Relaxed structures: TiAl5

Films of TiAl5 were cut with (010) or (100) faces. Each has the bulk's composition, and bare surfaces. The in-plane lattice was held at the bulk's, and all atoms relaxed.

TiAl5 (Cmmm), relaxed in r2SCAN:
{"group": "Cmmm", "cell": {"a": 3.937, "b": 12.432, "c": 3.867}, "sites": [["Al", "2c", 0, 0.5, 0.5], ["Al", "4i", 0, 0.338, 0], ["Al", "4j", 0, 0.1676, 0.5], ["Ti", "2a", 0, 0, 0]]}

TiAl5 (Cmmm), relaxed in PBEsol:
{"group": "Cmmm", "cell": {"a": 3.93, "b": 12.478, "c": 3.864}, "sites": [["Al", "2c", 0, 0.5, 0.5], ["Al", "4i", 0, 0.3392, 0], ["Al", "4j", 0, 0.1671, 0.5], ["Ti", "2a", 0, 0, 0]]}

The (010) surface of TiAl5 (Cmmm), 12.5 Å film, relaxed in r2SCAN:
12
Lattice="3.8675 0 0 0 3.9373 0 0 0 23.4077" pbc="T T F"
Al 0 0 6.568
Al 1.934 1.969 6.577
Al 1.934 0 8.583
Ti 0 1.969 8.628
Al 0 0 10.602
Al 1.934 1.969 10.677
Al 1.934 0 12.731
Al 0 1.969 12.806
Ti 0 0 14.78
Al 1.934 1.969 14.825
Al 1.934 0 16.831
Al 0 1.969 16.839

The (010) surface of TiAl5 (Cmmm), 12.5 Å film, relaxed in PBEsol:
12
Lattice="3.8643 0 0 0 3.9302 0 0 0 23.4077" pbc="T T F"
Al 0 0 6.555
Al 1.932 1.965 6.565
Al 1.932 0 8.571
Ti 0 1.965 8.616
Al 0 0 10.581
Al 1.932 1.965 10.669
Al 1.932 0 12.739
Al 0 1.965 12.826
Ti 0 0 14.792
Al 1.932 1.965 14.837
Al 1.932 0 16.842
Al 0 1.965 16.853

The (100) surface of TiAl5 (Cmmm), 7.9 Å film, relaxed in r2SCAN:
24
Lattice="12.4314 0 0 0 3.8675 0 0 0 18.8955" pbc="T T F"
Al 2.031 0 6.355
Al 10.401 0 6.355
Al 0 1.934 6.39
Al 4.097 1.934 6.436
Al 8.335 1.934 6.436
Ti 6.216 0 6.653
Ti 0 0 8.449
Al 2.046 1.934 8.365
Al 10.385 1.934 8.365
Al 4.152 0 8.467
Al 8.28 0 8.467
Al 6.216 1.934 8.505
Al 2.064 0 10.429
Ti 6.216 0 10.446
Al 10.367 0 10.429
Al 0 1.934 10.391
Al 4.17 1.934 10.53
Al 8.262 1.934 10.53
Ti 0 0 12.243
Al 4.185 0 12.541
Al 8.247 0 12.541
Al 2.119 1.934 12.46
Al 6.216 1.934 12.505
Al 10.312 1.934 12.46

The (100) surface of TiAl5 (Cmmm), 7.9 Å film, relaxed in PBEsol:
24
Lattice="12.4776 0 0 0 3.8643 0 0 0 18.8955" pbc="T T F"
Al 2.031 0 6.34
Al 10.447 0 6.34
Al 0 1.932 6.379
Al 4.125 1.932 6.436
Al 8.353 1.932 6.436
Ti 6.239 0 6.681
Al 2.048 1.932 8.357
Al 10.429 1.932 8.357
Ti 0 0 8.451
Al 4.18 0 8.477
Al 8.298 0 8.477
Al 6.239 1.932 8.52
Al 2.059 0 10.419
Ti 6.239 0 10.445
Al 10.419 0 10.419
Al 0 1.932 10.376
Al 4.19 1.932 10.539
Al 8.287 1.932 10.539
Ti 0 0 12.214
Al 2.114 1.932 12.46
Al 6.239 1.932 12.517
Al 10.363 1.932 12.46
Al 4.208 0 12.555
Al 8.27 0 12.555
